Trigonal Os2InZn4Ga from first principles

Os2InZn4Ga was derived from Os2CdZn4Ga (R-3m; itself made from Fe2CoGa by substitution) by replacing Cd by Mg, then replacing Mg by In.

Method
PBE: plane-wave DFT (VASP), gave the structure
PET-MAD-S 1.6: machine-learned potential, relaxed for itself

Computing times, on virtual CPUs of a shared server
Method | k-points | One run
PBE (VASP) | 10×10×10 | not given
r2SCAN (GPAW) | 10×10×10 | 16 min on 8 CPUs
PET-MAD-S 1.6 | n/a | under 1 s on 1 CPU
One run is the wall time to compute the 8-atom cell from scratch, at fixed geometry with those k-points, plus any analysis of its bands, orbitals and charges, which differs between methods.

A machine-learned potential finds that this structure, once disturbed, distorts and gains at least 259 meV per atom. The density of states is a broadened average over interpolated bands, and can be 20% or more from the value at the Fermi level itself.

Properties
Property | Method and value
Formation energy (eV/atom) | PBE gives 0.370, PET-MAD-S 1.6 gives 0.338
Volume per atom (Å³) | PBE gives 15.29, PET-MAD-S 1.6 gives 14.65
Density of states at E_F (states/eV per atom) | PBE gives 0.52

It has no band gap in PBE, and the states at the Fermi level are mainly Os d. Local-orbital optB88-vdW in the program CP2K has no result, as it failed a test of convergence.

Stability
At 0 K, PET-MAD-S 1.6 finds it unstable against strain. In PBE it is unstable against its elements.

Structure
The crystal is trigonal (R-3m). Its primitive cell in extended XYZ format, in Å:
8
Lattice="-4.4205 0 0 2.2102 -3.8282 0 2.2102 1.2761 7.2276" pbc="T T T"
Zn -2.21 -1.276 0.805
Zn 2.21 -1.276 6.422
Zn 0 -2.552 4.629
Zn 0 0 2.598
Ga 0 0 0
In 2.21 -1.276 3.614
Os 0 0 5.382
Os 0 -2.552 1.846